Relaxed structures: InAuNiSn

In InAuNiSn, every In atom was replaced by Sb or Bi. Each began in the structure of InAuNiSn, and the atoms and the lattice relaxed within its symmetry.

InAuNiSn (P3m1), relaxed in LDA (GPAW):
{"group": "P3m1", "cell": {"a": 4.071, "c": 5.184}, "sites": [["Au", "1a", 0, 0, 0.4971], ["In", "1b", "1/3", "2/3", 0.2156], ["Ni", "1a", 0, 0, 0.9957], ["Sn", "1c", "2/3", "1/3", 0.7915]]}

BiAuNiSn (P3m1), relaxed in PBE (VASP):
{"group": "P3m1", "cell": {"a": 4.287, "c": 5.467}, "sites": [["Au", "1a", 0, 0, 0.5097], ["Bi", "1b", "1/3", "2/3", 0.2088], ["Ni", "1a", 0, 0, 0.9952], ["Sn", "1c", "2/3", "1/3", 0.7864]]}

BiAuNiSn (P3m1), relaxed in LDA (GPAW):
{"group": "P3m1", "cell": {"a": 4.167, "c": 5.324}, "sites": [["Au", "1a", 0, 0, 0.5096], ["Bi", "1b", "1/3", "2/3", 0.2085], ["Ni", "1a", 0, 0, 0.9971], ["Sn", "1c", "2/3", "1/3", 0.7848]]}
